Relaxed structures: Al4PAs2Sb

A uniaxial stress strained Al4PAs2Sb along [001]. Positive strain is tensile. Indices refer to the conventional cell of the ordered crystal (Pm). The atoms and the rest of the lattice relaxed, so that the only stress is the imposed one.

Al4PAs2Sb (Pm), +0.8% uniaxial strain along [001], relaxed in PBEsol (GPAW):
{"group": "Pm", "cell": {"a": 5.708, "b": 4.064, "c": 8.206, "beta": 90.02}, "sites": [["Al", "1a", 0.2465, 0, 0.2565], ["Al", "1a", 0.2835, 0, 0.7426], ["Al", "1b", 0.7288, 0.5, 0.4864], ["Al", "1b", 0.7451, 0.5, 0.0144], ["As", "1a", 0.4983, 0, 0.008], ["As", "1b", 0.0001, 0.5, 0.2545], ["P", "1a", 0.4996, 0, 0.4909], ["Sb", "1b", 0.998, 0.5, 0.7467]]}

Al4PAs2Sb (Pm), +1.6% uniaxial strain along [001], relaxed in PBEsol (GPAW):
{"group": "Pm", "cell": {"a": 5.684, "b": 4.063, "c": 8.271, "beta": 90.02}, "sites": [["Al", "1a", 0.2472, 0, 0.2565], ["Al", "1a", 0.2841, 0, 0.7426], ["Al", "1b", 0.7294, 0.5, 0.4865], ["Al", "1b", 0.7457, 0.5, 0.0143], ["As", "1a", 0.4977, 0, 0.0078], ["As", "1b", 0.9996, 0.5, 0.2544], ["P", "1a", 0.4991, 0, 0.4911], ["Sb", "1b", 0.9972, 0.5, 0.7468]]}

Al4PAs2Sb (Pm), +2.4% uniaxial strain along [001], relaxed in PBEsol (GPAW):
{"group": "Pm", "cell": {"a": 5.66, "b": 4.063, "c": 8.336, "beta": 90.02}, "sites": [["Al", "1a", 0.2479, 0, 0.2565], ["Al", "1a", 0.2847, 0, 0.7426], ["Al", "1b", 0.73, 0.5, 0.4865], ["Al", "1b", 0.7462, 0.5, 0.0143], ["As", "1a", 0.497, 0, 0.0077], ["As", "1b", 0.999, 0.5, 0.2544], ["P", "1a", 0.4986, 0, 0.4912], ["Sb", "1b", 0.9964, 0.5, 0.7469]]}

Al4PAs2Sb (Pm), +2.4% uniaxial strain along [001], other dimensions held, relaxed in PBEsol (GPAW):
{"group": "Pm", "cell": {"a": 5.73, "b": 4.064, "c": 8.336, "beta": 90.02}, "sites": [["Al", "1a", 0.2478, 0, 0.2565], ["Al", "1a", 0.2841, 0, 0.7426], ["Al", "1b", 0.7302, 0.5, 0.4866], ["Al", "1b", 0.7463, 0.5, 0.0142], ["As", "1a", 0.4974, 0, 0.0077], ["As", "1b", 0.9988, 0.5, 0.2544], ["P", "1a", 0.4986, 0, 0.4912], ["Sb", "1b", 0.9969, 0.5, 0.7468]]}
